Relaxed structures: KAl2NbO6

Films of KAl2NbO6 with (001) faces were cut to different thicknesses. Each has the bulk's composition, and bare surfaces. Indices refer to the conventional cell of the ordered crystal (C2/c). The in-plane lattice was held at the bulk's, and all atoms relaxed.

The (001) surface of KAl2NbO6 (C2/c), 5.7 Å film, relaxed in PBEsol:
20
Lattice="7.2531 0 0 -1.9029 6.9991 0 0 0 18.3299" pbc="T T F"
O 5.473 0.575 7.099
K -0.486 5.537 7.102
O 2.286 4.512 7.26
O -0.15 3.1 7.89
Al 2.935 6.023 7.872
O 1.374 1.173 8.048
Al 1.622 3.068 8.012
Nb 6.497 1.352 8.473
O 4.498 6.027 8.72
O 1.631 6.766 8.826
O 5.199 2.169 9.504
O 2.331 2.907 9.61
Nb 2.236 0.583 9.857
O 0.105 0.762 10.282
Al 5.207 5.867 10.318
O -0.273 5.835 10.439
Al 3.895 2.912 10.458
O 4.544 4.422 11.07
O 3.26 1.36 11.231
K 0.063 3.397 11.228

The (001) surface of KAl2NbO6 (C2/c), 8.5 Å film, relaxed in PBEsol:
30
Lattice="7.2531 0 0 -1.9029 6.9991 0 0 0 21.1567" pbc="T T F"
O -0.279 3.593 6.919
O 2.488 4.535 7.001
O 5.887 0.086 7.21
K -0.701 6.076 7.541
Nb 6.318 1.916 7.599
Al 1.351 3.491 7.786
O 0.882 1.697 8.078
Al 3.109 5.757 8.077
O 5.374 2.369 9.012
O 1.842 6.664 8.995
O 4.207 5.074 9.377
O 1.721 3.897 9.464
Al 3.257 3.671 10.247
O -0.749 6.453 10.383
Nb 2.909 0.076 10.578
K 0.18 2.162 10.578
O 3.048 1.933 10.774
Al 4.882 5.796 10.91
O 6.164 0.22 11.692
O 3.777 4.511 11.78
O -0.56 4.095 12.144
O 1.622 6.376 12.162
O 0.813 1.607 13.079
Al 2.83 5.392 13.08
Al 6.458 0.684 13.371
K 3.425 1.985 13.616
Nb 0.125 3.303 13.557
O 1.777 4.199 13.946
O 5.931 2.23 14.237
O 3.845 6.312 14.155

The (001) surface of KAl2NbO6 (C2/c), 11.3 Å film, relaxed in PBEsol:
40
Lattice="7.2531 0 0 -1.9029 6.9991 0 0 0 23.9835" pbc="T T F"
O -0.351 3.662 7.101
O 2.556 4.431 7.114
O 5.828 0.236 7.323
K -0.796 6.218 7.538
Nb 6.17 2.046 7.822
Al 1.31 3.542 7.958
Al 3.147 5.748 8.128
O 0.686 1.781 8.329
O 1.716 6.62 8.746
O 5.108 2.564 9.207
O 4.259 5.161 9.439
O 1.781 3.902 9.604
Al 3.449 3.523 10.117
O -0.782 6.531 10.331
Nb 1.026 6.937 10.43
O 2.987 1.769 10.601
K 0.068 2.038 10.85
Al 5.172 5.478 11.095
O 3.877 4.2 11.732
O -0.789 4.516 12.015
O 1.845 6.354 11.969
O 4.432 6.67 12.251
Al 3.137 5.391 12.889
K 2.891 1.832 13.134
O -0.029 2.101 13.383
Nb 0.03 3.933 13.554
O 1.837 4.339 13.652
Al 6.763 0.347 13.867
O -0.725 6.967 14.38
O 4.05 5.709 14.544
O 5.103 1.307 14.776
O -0.66 4.25 15.238
O 2.273 2.09 15.655
Al 5.162 5.122 15.856
Al 1.649 0.329 16.025
Nb 4.042 1.825 16.161
K 1.852 4.652 16.445
O 4.384 3.635 16.661
O 3.31 0.208 16.882
O -1.501 6.439 16.87
